Relaxed structures: ScAlO3

In ScAlO3, one Al atom in 8 was replaced by Li or Fe. All runs used one cell of 40 atoms, in which the atoms and the lattice relaxed.

Li substituting for Al in ScAlO3 (Pnma), 1 in 8, spin-polarized, relaxed in r2SCAN:
40
Lattice="-5.2821 -0.0092 -4.9674 5.2578 0.0418 -4.9415 -0.0352 -7.1785 0.0242" pbc="T T T"
O 0.253 -1.878 -9.195
O -1.084 -4.075 -8.377
O -1.138 -6.676 -8.303
Sc 0.342 -5.433 -7.545
Sc -0.397 -1.766 -7.277
O -2.951 -5.362 -6.81
O 2.362 -5.335 -6.789
O 1.011 -3.102 -6.455
O 0.963 -0.381 -6.507
O -1.643 -3.109 -5.898
O 3.66 -3.06 -5.9
O -1.636 -0.39 -5.885
O 3.551 -0.419 -5.919
O -0.273 -5.366 -5.535
Sc -3.072 -1.695 -5.06
Sc 2.234 -1.74 -5.032
Al -0.012 0.016 -4.954
Sc -2.294 -5.405 -4.853
Al -0.03 -3.573 -4.942
Sc 3.013 -5.45 -4.824
O 0.214 -1.78 -4.349
O 1.576 -6.756 -4
O -3.611 -6.727 -3.966
O -3.72 -4.085 -3.985
O 1.583 -4.037 -3.986
O -1.022 -6.765 -3.378
O -1.071 -4.044 -3.429
O -2.422 -1.811 -3.096
O 2.891 -1.784 -3.075
Sc 0.338 -5.38 -2.607
Al -2.659 -3.594 -2.472
Al 2.611 -3.568 -2.459
Al -2.641 -0.005 -2.484
Al 2.629 0.021 -2.471
Sc -0.401 -1.713 -2.34
O 1.078 -0.47 -1.582
O 1.024 -3.071 -1.508
O -0.312 -5.268 -0.69
Al -0.018 -3.589 0.012
Li 0 0 0

Li substituting for Al in ScAlO3 (Pnma), 1 in 8, spin-polarized, relaxed in PBEsol (doubtful):
40
Lattice="-5.275 -0.0052 -4.9516 5.251 0.0374 -4.9261 -0.0295 -7.1712 0.0238" pbc="T T T"
O 0.25 -1.865 -9.178
O -1.126 -6.665 -8.266
O -1.074 -4.063 -8.342
Sc 0.349 -5.427 -7.54
Sc -0.396 -1.761 -7.284
O -2.948 -5.354 -6.774
O 2.351 -5.333 -6.753
O 0.962 -0.394 -6.49
O 1.009 -3.086 -6.439
O -1.642 -3.092 -5.874
O 3.648 -3.043 -5.882
O -1.638 -0.397 -5.857
O 3.548 -0.413 -5.893
O -0.279 -5.36 -5.541
Sc -3.086 -1.694 -5.048
Sc 2.232 -1.739 -5.03
Al -0.027 -3.569 -4.927
Al -0.012 0.016 -4.939
Sc -2.285 -5.4 -4.824
Sc 3.032 -5.445 -4.806
O 0.226 -1.779 -4.313
O -3.601 -6.726 -3.961
O 1.584 -6.742 -3.997
O -3.702 -4.096 -3.972
O 1.589 -4.047 -3.98
O -1.015 -6.745 -3.364
O -1.063 -4.053 -3.415
O -2.405 -1.806 -3.101
O 2.894 -1.785 -3.08
Sc 0.343 -5.378 -2.57
Al -2.652 -3.588 -2.464
Al 2.611 -3.567 -2.451
Al -2.638 -0.003 -2.476
Al 2.626 0.019 -2.463
Sc -0.403 -1.712 -2.314
O 1.073 -0.474 -1.588
O 1.02 -3.076 -1.512
O -0.303 -5.274 -0.676
Al -0.015 -3.586 0.012
Li 0 0 0

Fe substituting for Al in ScAlO3 (Pnma), 1 in 8, spin-polarized, relaxed in r2SCAN:
40
Lattice="-5.2478 0.0065 -4.944 5.248 -0.0053 -4.9443 0.0082 -7.2558 0.0008" pbc="T T T"
O 0.269 -1.879 -9.243
O -1.026 -4.089 -8.366
O -1.046 -6.761 -8.301
Sc 0.379 -5.428 -7.507
Sc -0.363 -1.822 -7.289
O -2.876 -5.435 -6.804
O 2.397 -5.437 -6.801
O 1.024 -3.189 -6.467
O 1.005 -0.444 -6.479
O -1.593 -3.181 -5.895
O 3.648 -3.158 -5.896
O 3.591 -0.476 -5.917
O -1.608 -0.448 -5.879
O -0.227 -5.438 -5.532
Sc -2.979 -1.824 -5.06
Sc 2.253 -1.821 -5.049
Al 0.004 -3.627 -4.944
Al 0 0.001 -4.944
Sc -2.245 -5.433 -4.838
Sc 2.988 -5.43 -4.827
O 0.236 -1.817 -4.356
O -3.583 -6.779 -3.971
O 1.616 -6.807 -4.008
O -3.64 -4.096 -3.992
O 1.602 -4.073 -3.992
O -0.997 -6.811 -3.408
O -1.016 -4.066 -3.42
O -2.388 -1.818 -3.086
O 2.885 -1.82 -3.083
Sc 0.371 -5.433 -2.599
Al -2.62 -3.625 -2.472
Al 2.628 -3.631 -2.472
Al -2.624 0.003 -2.472
Al 2.624 -0.003 -2.472
Sc -0.37 -1.827 -2.38
O 1.054 -0.494 -1.587
O 1.035 -3.165 -1.521
O -0.261 -5.376 -0.644
Al 0.004 -3.628 0
Fe 0 0 0

Fe substituting for Al in ScAlO3 (Pnma), 1 in 8, spin-polarized, relaxed in PBEsol:
40
Lattice="-5.2432 0.0055 -4.9317 5.2437 -0.0029 -4.9323 0.0058 -7.2489 0.0019" pbc="T T T"
O 0.275 -1.874 -9.209
O -1.043 -6.748 -8.278
O -1.024 -4.094 -8.342
Sc 0.381 -5.425 -7.495
Sc -0.366 -1.818 -7.269
O -2.882 -5.429 -6.777
O 2.388 -5.431 -6.774
O 1.021 -3.176 -6.455
O 1.001 -0.448 -6.468
O -1.596 -3.169 -5.876
O 3.643 -3.144 -5.877
O -1.61 -0.451 -5.861
O 3.588 -0.48 -5.896
O -0.235 -5.432 -5.528
Sc -2.985 -1.819 -5.052
Sc 2.247 -1.818 -5.039
Al 0.003 -3.623 -4.931
Al 0 0.001 -4.932
Sc -2.24 -5.429 -4.823
Sc 2.991 -5.428 -4.81
O 0.241 -1.814 -4.334
O -3.581 -6.767 -3.967
O 1.617 -6.795 -4.001
O -3.637 -4.102 -3.985
O 1.603 -4.077 -3.986
O -0.995 -6.798 -3.394
O -1.014 -4.07 -3.407
O -2.381 -1.815 -3.088
O 2.888 -1.817 -3.085
Sc 0.372 -5.428 -2.593
Al -2.619 -3.622 -2.465
Al 2.625 -3.626 -2.465
Al -2.622 0.003 -2.466
Al 2.622 -0.001 -2.466
Sc -0.375 -1.821 -2.367
O 1.049 -0.499 -1.584
O 1.03 -3.153 -1.52
O -0.269 -5.373 -0.653
Al 0.003 -3.624 0.001
Fe 0 0 0

Fe substituting for Al in ScAlO3 (Pnma), 1 in 8, spin-polarized, relaxed in HSE06:
40
Lattice="-5.2355 0.007 -4.9392 5.2354 -0.0079 -4.939 0.0103 -7.2564 -0.0006" pbc="T T T"
O 0.274 -1.879 -9.234
O -1.024 -4.093 -8.36
O -1.042 -6.758 -8.299
Sc 0.377 -5.427 -7.501
Sc -0.361 -1.824 -7.28
O -2.873 -5.436 -6.794
O 2.386 -5.439 -6.791
O 1.023 -3.186 -6.459
O 1.005 -0.453 -6.469
O -1.587 -3.179 -5.893
O 3.64 -3.159 -5.892
O -1.602 -0.456 -5.876
O 3.586 -0.483 -5.915
O -0.231 -5.439 -5.531
Sc -2.968 -1.829 -5.057
Sc 2.25 -1.823 -5.048
Al 0.005 -3.629 -4.939
Al 0 0 -4.939
Sc -2.24 -5.434 -4.831
Sc 2.979 -5.428 -4.822
O 0.241 -1.819 -4.348
O -3.576 -6.774 -3.964
O 1.612 -6.802 -4.002
O -3.63 -4.099 -3.986
O 1.598 -4.079 -3.986
O -0.994 -6.805 -3.41
O -1.013 -4.071 -3.42
O -2.376 -1.819 -3.087
O 2.883 -1.822 -3.085
Sc 0.371 -5.433 -2.599
Al -2.613 -3.625 -2.47
Al 2.623 -3.632 -2.47
Al -2.618 0.004 -2.47
Al 2.618 -0.004 -2.469
Sc -0.367 -1.83 -2.378
O 1.052 -0.499 -1.58
O 1.034 -3.164 -1.519
O -0.263 -5.379 -0.645
Al 0.005 -3.628 0
Fe 0 0 0
